Crystal record: KFe3Al8O17 (Cm)

The starting structure is that of KAl11O17 (R3m), with the Al on one of its sites replaced by Fe.

Method
VASP relaxed the atoms and the lattice in PBE+U, with PBE PAW potentials (O, Al, K_sv, Fe_pv), a 520 eV cutoff, Gaussian smearing of 0.05 eV, U = 5.3 eV on Fe d and 5×5×5 k-points along the computed cell's own vectors. r2SCAN was run once at that geometry, with no U, from the same starting spins. The spins are collinear and spin–orbit coupling is left out, so no moment has an orbital part. An atom's moment is the part within a sphere round it, so the atoms' moments needn't add up to the cell's. In a test, such moments on V to Ni lay typically 0.2 to 0.4 μB from measured ordered moments. In a test, a search of spin orders like the one below ended with antiparallel spins for three in four known antiferromagnets, and with parallel ones for seven in eight ferromagnets.

Computing times, on virtual CPUs of a shared server
Method | k-points | Work | Runs | Total CPU time
PBE+U (VASP) | 5×5×5 | 1 cell of 29 atoms, relaxed | 5 | 3.9 h
r2SCAN (VASP) | 5×5×5 | 1 cell of 29 atoms, fixed geometry | 1 | 2.2 h
A total includes any relaxation, mostly from another method's geometry, and further runs for band edges, spin states, other properties or references, whose cells and meshes can differ.

The relaxed crystal lies within 0.1 Å of the higher symmetry R3m. In a test of crystals so near a higher symmetry, about one in twenty had stopped over 1 meV per atom short of its minimum. The PBE+U formation energy is against the pure elements, each relaxed by the same method but with no U on Fe. It includes the fitted corrections of Wang et al. (2021) that the Materials Project uses: −0.687 eV for each O and −2.256 eV for each Fe. In a test on known compounds, such values lay typically 0.05 eV per atom from measured enthalpies, and over 0.18 in one case of ten. It doesn't show whether the crystal is stable against other compounds.

Structure
The crystal is monoclinic, Cm (No. 8), with a = 9.958 Å, b = 5.745 Å, c = 12.117 Å, β = 105.8°. These and the sites are of the conventional cell, and the computed one has 29 atoms.

Element | Site | Position | Spin moment in PBE+U (μB) | Spin moment in r2SCAN (μB)
O | 2a | 0.2999, 0, 0.8993 | 0.07 | 0.10
O | 2a | 0.0930, 0, 0.2790 | 0.00 | 0.00
O | 2a | 0.8109, 0, 0.9087 | 0.12 | 0.14
O | 4b | 0.4555, 0.2649, 0.1015 | 0.00 | 0.00
O | 2a | 0.5978, 0, 0.2876 | 0.00 | 0.00
O | 4b | 0.1501, 0.2546, 0.7038 | 0.00 | 0.00
O | 4b | 0.3449, 0.2530, 0.2877 | 0.00 | 0.00
O | 4b | 0.0495, 0.2383, 0.9091 | 0.00 | 0.00
O | 2a | 0.4982, 0, 0.4942 | 0.00 | 0.01
O | 2a | 0.4038, 0, 0.7037 | 0.23 | 0.29
O | 2a | 0.1910, 0, 0.1017 | 0.00 | 0.00
O | 2a | 0.7047, 0, 0.1133 | 0.00 | 0.00
O | 2a | 0.9041, 0, 0.7101 | 0.10 | 0.13
Al | 2a | 0.0017, 0, 0.0027 | 0.00 | 0.00
Al | 2a | 0.4487, 0, 0.3462 | 0.00 | 0.00
Al | 2a | 0.3519, 0, 0.0548 | 0.00 | 0.00
Al | 2a | 0.5468, 0, 0.6417 | 0.01 | 0.01
Al | 2a | 0.6517, 0, 0.9556 | 0.00 | 0.00
Al | 2a | 0.9036, 0, 0.2114 | 0.00 | 0.00
Al | 4b | 0.1541, 0.2505, 0.2114 | 0.00 | 0.00
K | 2a | 0.8267, 0, 0.4835 | 0.00 | 0.00
Fe | 4b | 0.3445, 0.2468, 0.7897 | 4.28 | 4.09
Fe | 2a | 0.0979, 0, 0.7878 | −4.26 | −4.05

Results
Property | Method and value
Net spin moment of the 29-atom cell | PBE+U gives 5.00 μB, r2SCAN gives 5.00 μB
Formation energy | PBE+U gives −2.902 eV/atom
Volume | PBE+U gives 11.50 Å³ per atom

In PBE+U the state given has antiparallel spins that don't cancel, and a gap at the computed k-points. Its spins started with sizes of 5 μB on Fe. The crystal was first relaxed from a start with parallel spins, and one other pattern of signs was then tried at that geometry. That lay 29 meV per atom of Fe below the first state, so it was relaxed in its turn and is the one given. The first had parallel spins, with a net moment of 15.00 μB for this cell. An order that wasn't tried may lie lower. The relaxation kept the symmetry of the atoms and their starting spins. Any distortions of under 0.02 Å were then averaged out. The crystal started in the space group R3m and ended in Cm. That change may belong to this one state at 0 K, and need not be seen in a sample.